In3GaN3Sb (Pmm2)

This crystal was derived from In3GaP3Sb (Pmm2; itself made from InP by substitution) by replacing P by N.

Method
PBEsol: plane-wave DFT (Quantum ESPRESSO), gave the structure
MACE-MPA-0: machine-learned potential, relaxed for itself

Computing times, on virtual CPUs of a shared server
Method | k-points | One run
PBEsol (Quantum ESPRESSO) | 10×5×7 | 2.2 min on 8 CPUs
SCAN (VASP) | 10×5×7 | not given
MACE-MPA-0 | n/a | under 1 s on 1 CPU
One run is the wall time to compute the 8-atom cell from scratch, at fixed geometry with those k-points, plus any analysis of its bands, orbitals and charges, which differs between methods.

The density of states is a broadened average over interpolated bands, and can be 20% or more from the value at the Fermi level itself.

Properties
Method | Formation energy (eV/atom) | Volume per atom (Å³) | Bulk modulus (GPa) | Density of states at E_F (states/eV per atom)
PBEsol | 0.060 | 17.50 | n/a | 0.14
MACE-MPA-0 | 0.089 | 18.05 | 85 | n/a

It has no band gap in PBEsol. The tight-binding model GFN1-xTB has no result, as it failed a test of convergence.

Stability
At 0 K, MACE-MPA-0 finds it unstable, with imaginary vibration in a supercell of 64 atoms (down to 33i cm⁻¹). In PBEsol it is unstable against its elements.

Structure
data_In3GaN3Sb
_symmetry_space_group_name_H-M 'Pmm2'
_symmetry_Int_Tables_number 25
_cell_length_a 3.431
_cell_length_b 8.079
_cell_length_c 5.05
_cell_angle_alpha 90
_cell_angle_beta 90
_cell_angle_gamma 90
loop_
_atom_site_label
_atom_site_fract_x
_atom_site_fract_y
_atom_site_fract_z
N1 0 0.1974 0.7823
N2 0.5 0 0.2264
Ga1 0 0 0.0162
In1 0.5 0.1882 0.5321
In2 0 0.5 0.8314
Sb1 0.5 0.5 0.2972